Relaxed structures: Al

In pure Al, a fraction x of the Al atoms was replaced by In. Every composition used one cell of 4 atoms, and the atoms and the lattice relaxed.

AlIn (P4/mmm), relaxed in PBEsol (VASP):
{"group": "P4/mmm", "cell": {"a": 3.196, "c": 4.146}, "sites": [["Al", "1d", 0.5, 0.5, 0.5], ["In", "1a", 0, 0, 0]]}

AlIn (P4/mmm), relaxed in PBE (GPAW):
{"group": "P4/mmm", "cell": {"a": 3.242, "c": 4.206}, "sites": [["Al", "1d", 0.5, 0.5, 0.5], ["In", "1a", 0, 0, 0]]}

AlIn3 (Pm-3m), unstable to distortion according to a learned potential, relaxed in PBEsol (VASP):
{"group": "Pm-3m", "cell": {"a": 4.549}, "sites": [["Al", "1b", 0.5, 0.5, 0.5], ["In", "3d", 0, 0, 0.5]]}

AlIn3 (Pm-3m), unstable to distortion according to a learned potential, relaxed in PBE (GPAW):
{"group": "Pm-3m", "cell": {"a": 4.632}, "sites": [["Al", "1b", 0.5, 0.5, 0.5], ["In", "3d", 0, 0, 0.5]]}

In (Fm-3m), relaxed in PBEsol (VASP):
{"group": "Fm-3m", "cell": {"a": 4.68}, "sites": [["In", "4a", 0, 0, 0]]}
